Trigonal Pb2SnI6 from first principles

The starting structure is that of PbI2 (P3m1), with 1/3 of the Pb replaced by Sn in one ordered arrangement.

We optimised the atoms and lattice with plane-wave rev-vdW-DF2 in VASP, keeping the symmetry. We then ran the hybrid PBE0@PBE (GPAW) and MS2 (VASP) on the result.

Computing times, on virtual CPUs of a shared server
Method | k-points | One run
rev-vdW-DF2 (VASP) | 6×6×1 | not given
MS2 (VASP) | 6×6×1 | not given
PBE0@PBE (GPAW) | 4×4×1 | 1.7 min on 4 CPUs
One run is the wall time to compute the 9-atom cell from scratch, at fixed geometry with those k-points, plus any analysis of its bands, orbitals and charges, which differs between methods.

The PBE0@PBE k-mesh misses a band edge, which was reached by a step of 0.11 eV along the rev-vdW-DF2 bands. Spin-orbit coupling is left out of the properties listed below, though the crystal holds I and Pb. The formation energy's elemental references include the I2 molecule.

Trigonal, P3m1 (No. 156), with a = 4.541 Å, c = 21.119 Å
Sn 1a (0, 0, 0.3334)
I 1c (2/3, 1/3, 0.5752), 1c (2/3, 1/3, 0.9101), 1b (1/3, 2/3, 0.4211), 1a (0, 0, 0.0914), 1a (0, 0, 0.7565), 1c (2/3, 1/3, 0.2456)
Pb 1b (1/3, 2/3, 0.6659), 1b (1/3, 2/3, 0.0008)

Sn has 6 I at 3.21 Å; Pb has 6 I at 3.25 Å.

Band gap (eV): rev-vdW-DF2 gives 1.92, PBE0@PBE gives 3.26, MS2 gives 2.17
Formation energy (eV/atom): rev-vdW-DF2 gives −0.901
Volume per atom (Å³): rev-vdW-DF2 gives 41.90
Harmonic-mean electron mass (m_e): rev-vdW-DF2 gives 0.338, MS2 gives 0.402
Harmonic-mean hole mass (m_e): rev-vdW-DF2 gives 1.03, MS2 gives 1.25

In rev-vdW-DF2 the gap is direct; the valence edge is mainly I p; the conduction edge is mainly Sn p and Pb p.